Relaxed structures: TaNbO5

Biaxial strain was applied to TaNbO5 in the (001) plane. Positive strain is tensile. Indices refer to the conventional cell of the ordered crystal (P2/m). The atoms and the rest of the lattice relaxed, so that the only stress is the imposed one.

TaNbO5 (P2/m), -2.4% biaxial strain in the (001) plane, relaxed in r2SCAN (VASP):
{"group": "P2/m", "cell": {"a": 5.445, "b": 3.472, "c": 12.265, "beta": 90.05}, "sites": [["Nb", "2n", 0.3458, 0.5, 0.6404], ["O", "1b", 0, 0.5, 0], ["O", "1h", 0.5, 0.5, 0.5], ["O", "2m", 0.2106, 0, 0.6148], ["O", "2m", 0.2919, 0, 0.1149], ["O", "2n", 0.1196, 0.5, 0.7761], ["O", "2n", 0.3808, 0.5, 0.2762], ["Ta", "2n", 0.1555, 0.5, 0.1404]]}

TaNbO5 (P2/m), -2.4% biaxial strain in the (001) plane, relaxed in PBEsol (VASP):
{"group": "P2/m", "cell": {"a": 5.546, "b": 3.473, "c": 12.073, "beta": 90.01}, "sites": [["Nb", "2n", 0.337, 0.5, 0.3603], ["O", "1b", 0, 0.5, 0], ["O", "1h", 0.5, 0.5, 0.5], ["O", "2m", 0.2092, 0, 0.3892], ["O", "2m", 0.2948, 0, 0.8895], ["O", "2n", 0.0972, 0.5, 0.2303], ["O", "2n", 0.403, 0.5, 0.7299], ["Ta", "2n", 0.1648, 0.5, 0.8603]]}

TaNbO5 (P2/m), -1.2% biaxial strain in the (001) plane, relaxed in r2SCAN (VASP):
{"group": "P2/m", "cell": {"a": 5.512, "b": 3.515, "c": 12.215, "beta": 90.03}, "sites": [["Nb", "2n", 0.3477, 0.5, 0.6409], ["O", "1b", 0, 0.5, 0], ["O", "1h", 0.5, 0.5, 0.5], ["O", "2m", 0.2205, 0, 0.6158], ["O", "2m", 0.2823, 0, 0.1158], ["O", "2n", 0.1159, 0.5, 0.7742], ["O", "2n", 0.3843, 0.5, 0.2743], ["Ta", "2n", 0.1539, 0.5, 0.1408]]}

TaNbO5 (P2/m), -1.2% biaxial strain in the (001) plane, relaxed in PBEsol (VASP):
{"group": "P2/m", "cell": {"a": 5.614, "b": 3.516, "c": 12.02, "beta": 90.03}, "sites": [["Nb", "2n", 0.3399, 0.5, 0.3595], ["O", "1b", 0, 0.5, 0], ["O", "1h", 0.5, 0.5, 0.5], ["O", "2m", 0.2199, 0, 0.3876], ["O", "2m", 0.2842, 0, 0.8881], ["O", "2n", 0.0952, 0.5, 0.2323], ["O", "2n", 0.4049, 0.5, 0.7318], ["Ta", "2n", 0.162, 0.5, 0.8596]]}

TaNbO5 (P2/m), +1.2% biaxial strain in the (001) plane, relaxed in r2SCAN (VASP):
{"group": "P2/m", "cell": {"a": 5.646, "b": 3.6, "c": 12.109, "beta": 90.0}, "sites": [["Nb", "2n", 0.3523, 0.5, 0.6423], ["O", "1b", 0, 0.5, 0], ["O", "1h", 0.5, 0.5, 0.5], ["O", "2m", 0.2413, 0, 0.6185], ["O", "2m", 0.2617, 0, 0.1184], ["O", "2n", 0.1101, 0.5, 0.77], ["O", "2n", 0.39, 0.5, 0.2701], ["Ta", "2n", 0.1494, 0.5, 0.1421]]}

TaNbO5 (P2/m), +1.2% biaxial strain in the (001) plane, relaxed in PBEsol (VASP):
{"group": "P2/m", "cell": {"a": 5.751, "b": 3.601, "c": 11.956, "beta": 90.1}, "sites": [["Nb", "2n", 0.3515, 0.5, 0.357], ["O", "1b", 0, 0.5, 0], ["O", "1h", 0.5, 0.5, 0.5], ["O", "2m", 0.2469, 0, 0.3821], ["O", "2m", 0.2579, 0, 0.8828], ["O", "2n", 0.1003, 0.5, 0.2349], ["O", "2n", 0.3995, 0.5, 0.7346], ["Ta", "2n", 0.1507, 0.5, 0.8573]]}

TaNbO5 (P2/m), +2.4% biaxial strain in the (001) plane, relaxed in r2SCAN (VASP) (doubtful):
{"group": "P2/m", "cell": {"a": 5.713, "b": 3.643, "c": 12.12, "beta": 90.03}, "sites": [["Nb", "2n", 0.3638, 0.5, 0.3559], ["O", "1b", 0, 0.5, 0], ["O", "1h", 0.5, 0.5, 0.5], ["O", "2m", 0.2427, 0, 0.8774], ["O", "2m", 0.2604, 0, 0.3772], ["O", "2n", 0.1211, 0.5, 0.23], ["O", "2n", 0.3789, 0.5, 0.73], ["Ta", "2n", 0.1379, 0.5, 0.856]]}

TaNbO5 (P2/m), +2.4% biaxial strain in the (001) plane, relaxed in PBEsol (VASP):
{"group": "P2/m", "cell": {"a": 5.819, "b": 3.644, "c": 11.934, "beta": 90.18}, "sites": [["Nb", "2n", 0.3593, 0.5, 0.3553], ["O", "1b", 0, 0.5, 0], ["O", "1h", 0.5, 0.5, 0.5], ["O", "2m", 0.2428, 0, 0.8796], ["O", "2m", 0.2628, 0, 0.3784], ["O", "2n", 0.1052, 0.5, 0.2364], ["O", "2n", 0.3944, 0.5, 0.736], ["Ta", "2n", 0.1434, 0.5, 0.8558]]}

TaNbO5 (P2/m), +2.4% biaxial strain in the (001) plane, other dimensions held, relaxed in r2SCAN (VASP):
{"group": "P2/m", "cell": {"a": 5.713, "b": 3.643, "c": 12.165, "beta": 90.02}, "sites": [["Nb", "2n", 0.3684, 0.5, 0.6446], ["O", "1b", 0, 0.5, 0], ["O", "1h", 0.5, 0.5, 0.5], ["O", "2m", 0.2383, 0, 0.1241], ["O", "2m", 0.2644, 0, 0.624], ["O", "2n", 0.1282, 0.5, 0.7711], ["O", "2n", 0.3721, 0.5, 0.2713], ["Ta", "2n", 0.1331, 0.5, 0.1446]]}

TaNbO5 (P2/m), +2.4% biaxial strain in the (001) plane, other dimensions held, relaxed in PBEsol (VASP):
{"group": "P2/m", "cell": {"a": 5.819, "b": 3.644, "c": 11.975, "beta": 90.06}, "sites": [["Nb", "2n", 0.3632, 0.5, 0.355], ["O", "1b", 0, 0.5, 0], ["O", "1h", 0.5, 0.5, 0.5], ["O", "2m", 0.2385, 0, 0.878], ["O", "2m", 0.2659, 0, 0.3776], ["O", "2n", 0.1122, 0.5, 0.235], ["O", "2n", 0.3877, 0.5, 0.7345], ["Ta", "2n", 0.1387, 0.5, 0.8551]]}
